Relaxed structures: CuNbO3

Biaxial strain was applied to CuNbO3 in the (001) plane. Positive strain is tensile. The atoms and the rest of the lattice relaxed, so that the only stress is the imposed one.

CuNbO3 (C2/m), relaxed in r2SCAN+rVV10+SOC:
{"group": "C2/m", "cell": {"a": 9.442, "b": 8.46, "c": 6.651, "beta": 92.26}, "sites": [["Cu", "4g", 0, 0.1551, 0], ["Cu", "4i", 0.2232, 0, 0.2109], ["Nb", "4h", 0, 0.2017, 0.5], ["Nb", "4i", 0.2433, 0.5, 0.2567], ["O", "4i", 0.1282, 0, 0.4445], ["O", "4i", 0.168, 0.5, 0.0046], ["O", "8j", 0.1015, 0.1658, 0.767], ["O", "8j", 0.1291, 0.3387, 0.3867]]}

CuNbO3 (C2/m), relaxed in r2SCANh:
{"group": "C2/m", "cell": {"a": 9.513, "b": 8.512, "c": 6.761, "beta": 90.15}, "sites": [["Cu", "4g", 0, 0.1588, 0], ["Cu", "4i", 0.222, 0, 0.2077], ["Nb", "4h", 0, 0.2013, 0.5], ["Nb", "4i", 0.2491, 0.5, 0.2706], ["O", "4i", 0.1291, 0, 0.444], ["O", "4i", 0.185, 0.5, 0.0228], ["O", "8j", 0.0949, 0.1636, 0.7595], ["O", "8j", 0.1311, 0.338, 0.3916]]}

CuNbO3 (C2/m), -2% biaxial strain in the (001) plane, relaxed in HSE06:
{"group": "C2/m", "cell": {"a": 9.369, "b": 8.378, "c": 6.927, "beta": 91.36}, "sites": [["Cu", "4g", 0, 0.1701, 0], ["Cu", "4i", 0.2275, 0, 0.7894], ["Nb", "4h", 0, 0.2009, 0.5], ["Nb", "4i", 0.2459, 0, 0.2667], ["O", "4i", 0.1323, 0, 0.5526], ["O", "4i", 0.1887, 0.5, 0.9721], ["O", "8j", 0.0908, 0.1664, 0.244], ["O", "8j", 0.1323, 0.3385, 0.6096]]}

CuNbO3 (C2/m), -2% biaxial strain in the (001) plane, relaxed in PBEsol:
{"group": "C2/m", "cell": {"a": 9.366, "b": 8.394, "c": 6.784, "beta": 90.07}, "sites": [["Cu", "4g", 0, 0.1537, 0], ["Cu", "4i", 0.2177, 0, 0.7948], ["Nb", "4h", 0, 0.2014, 0.5], ["Nb", "4i", 0.25, 0.5, 0.7423], ["O", "4i", 0.1308, 0, 0.5545], ["O", "4i", 0.1755, 0.5, 0.9869], ["O", "8j", 0.0948, 0.1675, 0.2377], ["O", "8j", 0.1323, 0.3393, 0.6119]]}

CuNbO3 (C2/m), -2% biaxial strain in the (001) plane, relaxed in r2SCAN:
{"group": "C2/m", "cell": {"a": 9.353, "b": 8.378, "c": 6.788, "beta": 90.96}, "sites": [["Cu", "4g", 0, 0.1576, 0], ["Cu", "4i", 0.2235, 0, 0.2105], ["Nb", "4h", 0, 0.2015, 0.5], ["Nb", "4i", 0.247, 0.5, 0.2547], ["O", "4i", 0.1307, 0, 0.4461], ["O", "4i", 0.1718, 0.5, 0.0094], ["O", "8j", 0.0975, 0.1674, 0.764], ["O", "8j", 0.1306, 0.339, 0.3863]]}

CuNbO3 (C2/m), -2% biaxial strain in the (001) plane, relaxed in r2SCAN+rVV10+SOC:
{"group": "C2/m", "cell": {"a": 9.254, "b": 8.292, "c": 6.71, "beta": 92.63}, "sites": [["Cu", "4g", 0, 0.1593, 0], ["Cu", "4i", 0.2272, 0, 0.2157], ["Nb", "4h", 0, 0.2021, 0.5], ["Nb", "4i", 0.2426, 0.5, 0.2433], ["O", "4i", 0.1307, 0, 0.4479], ["O", "4i", 0.1596, 0.5, 0.9956], ["O", "8j", 0.1026, 0.1696, 0.7693], ["O", "8j", 0.1287, 0.3396, 0.3818]]}

CuNbO3 (C2/m), -2% biaxial strain in the (001) plane, relaxed in r2SCANh:
{"group": "C2/m", "cell": {"a": 9.324, "b": 8.343, "c": 6.807, "beta": 90.69}, "sites": [["Cu", "4g", 0, 0.1634, 0], ["Cu", "4i", 0.2273, 0, 0.2134], ["Nb", "4h", 0, 0.2013, 0.5], ["Nb", "4i", 0.2481, 0.5, 0.2562], ["O", "4i", 0.1312, 0, 0.4472], ["O", "4i", 0.1744, 0.5, 0.0128], ["O", "8j", 0.0966, 0.1673, 0.7626], ["O", "8j", 0.1307, 0.3388, 0.3868]]}

CuNbO3 (C2/m), -1% biaxial strain in the (001) plane, relaxed in HSE06:
{"group": "C2/m", "cell": {"a": 9.465, "b": 8.463, "c": 6.901, "beta": 91.6}, "sites": [["Cu", "4g", 0, 0.1673, 0], ["Cu", "4i", 0.2249, 0, 0.7924], ["Nb", "4h", 0, 0.2009, 0.5], ["Nb", "4i", 0.2457, 0, 0.2736], ["O", "4i", 0.1312, 0, 0.5544], ["O", "4i", 0.1934, 0.5, 0.9674], ["O", "8j", 0.0902, 0.1646, 0.2455], ["O", "8j", 0.1324, 0.3381, 0.6072]]}

CuNbO3 (C2/m), -1% biaxial strain in the (001) plane, relaxed in PBEsol:
{"group": "C2/m", "cell": {"a": 9.462, "b": 8.48, "c": 6.769, "beta": 90.28}, "sites": [["Cu", "4g", 0, 0.1517, 0], ["Cu", "4i", 0.2154, 0, 0.7962], ["Nb", "4h", 0, 0.2014, 0.5], ["Nb", "4i", 0.2495, 0, 0.2664], ["O", "4i", 0.1296, 0, 0.5554], ["O", "4i", 0.1831, 0.5, 0.9816], ["O", "8j", 0.0936, 0.1654, 0.2392], ["O", "8j", 0.1325, 0.3387, 0.6092]]}

CuNbO3 (C2/m), -1% biaxial strain in the (001) plane, relaxed in r2SCAN:
{"group": "C2/m", "cell": {"a": 9.448, "b": 8.464, "c": 6.764, "beta": 90.75}, "sites": [["Cu", "4g", 0, 0.1555, 0], ["Cu", "4i", 0.2211, 0, 0.2082], ["Nb", "4h", 0, 0.2014, 0.5], ["Nb", "4i", 0.2474, 0.5, 0.2622], ["O", "4i", 0.1296, 0, 0.4447], ["O", "4i", 0.1775, 0.5, 0.0143], ["O", "8j", 0.0967, 0.1654, 0.7626], ["O", "8j", 0.1308, 0.3386, 0.3888]]}

CuNbO3 (C2/m), -1% biaxial strain in the (001) plane, relaxed in r2SCAN+rVV10+SOC:
{"group": "C2/m", "cell": {"a": 9.348, "b": 8.377, "c": 6.677, "beta": 92.46}, "sites": [["Cu", "4g", 0, 0.1571, 0], ["Cu", "4i", 0.2254, 0, 0.2133], ["Nb", "4h", 0, 0.2019, 0.5], ["Nb", "4i", 0.2429, 0.5, 0.2496], ["O", "4i", 0.1294, 0, 0.446], ["O", "4i", 0.1632, 0.5, 0.9999], ["O", "8j", 0.1022, 0.1677, 0.7682], ["O", "8j", 0.1289, 0.3392, 0.3843]]}

CuNbO3 (C2/m), -1% biaxial strain in the (001) plane, relaxed in r2SCANh:
{"group": "C2/m", "cell": {"a": 9.419, "b": 8.428, "c": 6.782, "beta": 90.45}, "sites": [["Cu", "4g", 0, 0.161, 0], ["Cu", "4i", 0.2247, 0, 0.2106], ["Nb", "4h", 0, 0.2012, 0.5], ["Nb", "4i", 0.2486, 0.5, 0.2632], ["O", "4i", 0.1301, 0, 0.4456], ["O", "4i", 0.1794, 0.5, 0.0176], ["O", "8j", 0.0959, 0.1654, 0.7611], ["O", "8j", 0.1309, 0.3384, 0.3892]]}

CuNbO3 (C2/m), +1% biaxial strain in the (001) plane, relaxed in HSE06:
{"group": "C2/m", "cell": {"a": 9.658, "b": 8.634, "c": 6.849, "beta": 92.18}, "sites": [["Cu", "4g", 0, 0.1629, 0], ["Cu", "4i", 0.219, 0, 0.7991], ["Nb", "4h", 0, 0.2014, 0.5], ["Nb", "4i", 0.2452, 0, 0.2873], ["O", "4i", 0.1294, 0, 0.5579], ["O", "4i", 0.2028, 0.5, 0.9579], ["O", "8j", 0.0889, 0.1612, 0.2487], ["O", "8j", 0.1325, 0.3378, 0.603]]}

CuNbO3 (C2/m), +1% biaxial strain in the (001) plane, relaxed in PBEsol:
{"group": "C2/m", "cell": {"a": 9.653, "b": 8.651, "c": 6.734, "beta": 90.73}, "sites": [["Cu", "4g", 0, 0.1487, 0], ["Cu", "4i", 0.2099, 0, 0.8007], ["Nb", "4h", 0, 0.2017, 0.5], ["Nb", "4i", 0.2488, 0, 0.2838], ["O", "4i", 0.1276, 0, 0.5576], ["O", "4i", 0.1977, 0.5, 0.9704], ["O", "8j", 0.0915, 0.1613, 0.2424], ["O", "8j", 0.1327, 0.3378, 0.6045]]}

CuNbO3 (C2/m), +1% biaxial strain in the (001) plane, relaxed in r2SCAN:
{"group": "C2/m", "cell": {"a": 9.639, "b": 8.635, "c": 6.727, "beta": 90.18}, "sites": [["Cu", "4g", 0, 0.152, 0], ["Cu", "4i", 0.2156, 0, 0.2028], ["Nb", "4h", 0, 0.2016, 0.5], ["Nb", "4i", 0.2486, 0.5, 0.2783], ["O", "4i", 0.1278, 0, 0.4422], ["O", "4i", 0.1902, 0.5, 0.0253], ["O", "8j", 0.0945, 0.1617, 0.7592], ["O", "8j", 0.1312, 0.3378, 0.3936]]}

CuNbO3 (C2/m), +1% biaxial strain in the (001) plane, relaxed in r2SCAN+rVV10+SOC:
{"group": "C2/m", "cell": {"a": 9.535, "b": 8.546, "c": 6.632, "beta": 92.0}, "sites": [["Cu", "4g", 0, 0.1533, 0], ["Cu", "4i", 0.2209, 0, 0.2087], ["Nb", "4h", 0, 0.2017, 0.5], ["Nb", "4i", 0.2439, 0.5, 0.2648], ["O", "4i", 0.1272, 0, 0.4433], ["O", "4i", 0.1742, 0.5, 0.0102], ["O", "8j", 0.1004, 0.1638, 0.7653], ["O", "8j", 0.1295, 0.3383, 0.3894]]}

CuNbO3 (C2/m), +1% biaxial strain in the (001) plane, relaxed in r2SCANh:
{"group": "C2/m", "cell": {"a": 9.609, "b": 8.598, "c": 6.741, "beta": 90.19}, "sites": [["Cu", "4g", 0, 0.1568, 0], ["Cu", "4i", 0.219, 0, 0.7955], ["Nb", "4h", 0, 0.2014, 0.5], ["Nb", "4i", 0.2497, 0.5, 0.7217], ["O", "4i", 0.1282, 0, 0.5575], ["O", "4i", 0.1908, 0.5, 0.9718], ["O", "8j", 0.0939, 0.1618, 0.2423], ["O", "8j", 0.1313, 0.3377, 0.6061]]}

CuNbO3 (C2/m), +2% biaxial strain in the (001) plane, relaxed in HSE06:
{"group": "C2/m", "cell": {"a": 9.754, "b": 8.72, "c": 6.826, "beta": 92.5}, "sites": [["Cu", "4g", 0, 0.161, 0], ["Cu", "4i", 0.2162, 0, 0.8025], ["Nb", "4h", 0, 0.2019, 0.5], ["Nb", "4i", 0.245, 0, 0.2944], ["O", "4i", 0.1286, 0, 0.5596], ["O", "4i", 0.2076, 0.5, 0.9529], ["O", "8j", 0.0882, 0.1594, 0.2504], ["O", "8j", 0.1324, 0.3377, 0.601]]}

CuNbO3 (C2/m), +2% biaxial strain in the (001) plane, relaxed in PBEsol:
{"group": "C2/m", "cell": {"a": 9.749, "b": 8.737, "c": 6.709, "beta": 91.02}, "sites": [["Cu", "4g", 0, 0.1473, 0], ["Cu", "4i", 0.2072, 0, 0.8038], ["Nb", "4h", 0, 0.202, 0.5], ["Nb", "4i", 0.2486, 0, 0.2913], ["O", "4i", 0.1266, 0, 0.5592], ["O", "4i", 0.2028, 0.5, 0.9651], ["O", "8j", 0.0908, 0.1594, 0.244], ["O", "8j", 0.1326, 0.3377, 0.6024]]}

CuNbO3 (C2/m), +2% biaxial strain in the (001) plane, relaxed in r2SCAN:
{"group": "C2/m", "cell": {"a": 9.734, "b": 8.72, "c": 6.706, "beta": 90.15}, "sites": [["Cu", "4g", 0, 0.1504, 0], ["Cu", "4i", 0.2127, 0, 0.8004], ["Nb", "4h", 0, 0.202, 0.5], ["Nb", "4i", 0.2491, 0.5, 0.714], ["O", "4i", 0.1269, 0, 0.5593], ["O", "4i", 0.1958, 0.5, 0.9692], ["O", "8j", 0.0935, 0.1599, 0.2425], ["O", "8j", 0.1313, 0.3376, 0.6042]]}

CuNbO3 (C2/m), +2% biaxial strain in the (001) plane, relaxed in r2SCAN+rVV10+SOC:
{"group": "C2/m", "cell": {"a": 9.628, "b": 8.631, "c": 6.617, "beta": 91.69}, "sites": [["Cu", "4g", 0, 0.1517, 0], ["Cu", "4i", 0.2181, 0, 0.2061], ["Nb", "4h", 0, 0.2018, 0.5], ["Nb", "4i", 0.2447, 0.5, 0.2733], ["O", "4i", 0.1263, 0, 0.4422], ["O", "4i", 0.181, 0.5, 0.0161], ["O", "8j", 0.099, 0.1619, 0.7635], ["O", "8j", 0.1298, 0.3379, 0.3918]]}

CuNbO3 (C2/m), +2% biaxial strain in the (001) plane, relaxed in r2SCANh:
{"group": "C2/m", "cell": {"a": 9.704, "b": 8.683, "c": 6.721, "beta": 90.53}, "sites": [["Cu", "4g", 0, 0.1549, 0], ["Cu", "4i", 0.2159, 0, 0.799], ["Nb", "4h", 0, 0.2018, 0.5], ["Nb", "4i", 0.2498, 0, 0.2859], ["O", "4i", 0.1273, 0, 0.559], ["O", "4i", 0.1963, 0.5, 0.9664], ["O", "8j", 0.0928, 0.16, 0.2441], ["O", "8j", 0.1315, 0.3375, 0.6038]]}

CuNbO3 (C2/m), +2% biaxial strain in the (001) plane, other dimensions held, relaxed in HSE06:
{"group": "C2/m", "cell": {"a": 9.753, "b": 8.72, "c": 6.878, "beta": 91.94}, "sites": [["Cu", "4g", 0, 0.1602, 0], ["Cu", "4i", 0.2143, 0, 0.8021], ["Nb", "4h", 0, 0.2026, 0.5], ["Nb", "4i", 0.2448, 0, 0.294], ["O", "4i", 0.1289, 0, 0.5587], ["O", "4i", 0.2109, 0.5, 0.9538], ["O", "8j", 0.0878, 0.1592, 0.2507], ["O", "8j", 0.1319, 0.338, 0.6019]]}

CuNbO3 (C2/m), +2% biaxial strain in the (001) plane, other dimensions held, relaxed in PBEsol:
{"group": "C2/m", "cell": {"a": 9.749, "b": 8.737, "c": 6.755, "beta": 90.49}, "sites": [["Cu", "4g", 0, 0.1469, 0], ["Cu", "4i", 0.2057, 0, 0.8031], ["Nb", "4h", 0, 0.2026, 0.5], ["Nb", "4i", 0.2485, 0, 0.2911], ["O", "4i", 0.127, 0, 0.5584], ["O", "4i", 0.2062, 0.5, 0.9659], ["O", "8j", 0.0901, 0.159, 0.2441], ["O", "8j", 0.1321, 0.3379, 0.6032]]}

CuNbO3 (C2/m), +2% biaxial strain in the (001) plane, other dimensions held, relaxed in r2SCAN:
{"group": "C2/m", "cell": {"a": 9.734, "b": 8.72, "c": 6.746, "beta": 90.47}, "sites": [["Cu", "4g", 0, 0.1499, 0], ["Cu", "4i", 0.2111, 0, 0.2005], ["Nb", "4h", 0, 0.2027, 0.5], ["Nb", "4i", 0.249, 0.5, 0.2858], ["O", "4i", 0.1272, 0, 0.4417], ["O", "4i", 0.199, 0.5, 0.0296], ["O", "8j", 0.093, 0.1596, 0.7575], ["O", "8j", 0.1308, 0.3378, 0.3949]]}

CuNbO3 (C2/m), +2% biaxial strain in the (001) plane, other dimensions held, relaxed in r2SCAN+rVV10+SOC:
{"group": "C2/m", "cell": {"a": 9.63, "b": 8.631, "c": 6.65, "beta": 92.27}, "sites": [["Cu", "4g", 0, 0.1513, 0], ["Cu", "4i", 0.2169, 0, 0.2075], ["Nb", "4h", 0, 0.2024, 0.5], ["Nb", "4i", 0.2445, 0.5, 0.2739], ["O", "4i", 0.1266, 0, 0.4434], ["O", "4i", 0.1847, 0.5, 0.0153], ["O", "8j", 0.0986, 0.1614, 0.7637], ["O", "8j", 0.1292, 0.338, 0.391]]}

CuNbO3 (C2/m), +2% biaxial strain in the (001) plane, other dimensions held, relaxed in r2SCANh:
{"group": "C2/m", "cell": {"a": 9.704, "b": 8.683, "c": 6.761, "beta": 90.14}, "sites": [["Cu", "4g", 0, 0.1542, 0], ["Cu", "4i", 0.2142, 0, 0.2019], ["Nb", "4h", 0, 0.2025, 0.5], ["Nb", "4i", 0.2499, 0, 0.7144], ["O", "4i", 0.1275, 0, 0.442], ["O", "4i", 0.1994, 0.5, 0.0323], ["O", "8j", 0.0926, 0.1597, 0.756], ["O", "8j", 0.1309, 0.3377, 0.3952]]}
